Relaxed structures: ZrH2

In ZrH2, every Zr atom was replaced by Ti or Hf. Each began in the structure of ZrH2, and the atoms and the lattice relaxed within its symmetry.

ZrH2 (I4/mmm), relaxed in PBE (Quantum ESPRESSO):
{"group": "I4/mmm", "cell": {"a": 3.537, "c": 4.408}, "sites": [["H", "4d", 0, 0.5, 0.25], ["Zr", "2a", 0, 0, 0]]}

TiH2 (I4/mmm), relaxed in PBE (Quantum ESPRESSO):
{"group": "I4/mmm", "cell": {"a": 3.202, "c": 4.207}, "sites": [["H", "4d", 0, 0.5, 0.25], ["Ti", "2a", 0, 0, 0]]}

HfH2 (I4/mmm), relaxed in PBE (Quantum ESPRESSO):
{"group": "I4/mmm", "cell": {"a": 3.493, "c": 4.299}, "sites": [["H", "4d", 0, 0.5, 0.25], ["Hf", "2a", 0, 0, 0]]}

TiH2 (I4/mmm), held on the lattice of ZrH2, relaxed in PBE (Quantum ESPRESSO):
{"group": "I4/mmm", "cell": {"a": 3.537, "c": 4.408}, "sites": [["H", "4d", 0, 0.5, 0.25], ["Ti", "2a", 0, 0, 0]]}

TiH2 (I4/mmm), held on the lattice of ZrH2, relaxed in r2SCAN (GPAW):
{"group": "I4/mmm", "cell": {"a": 3.52, "c": 4.425}, "sites": [["H", "4d", 0, 0.5, 0.25], ["Ti", "2a", 0, 0, 0]]}
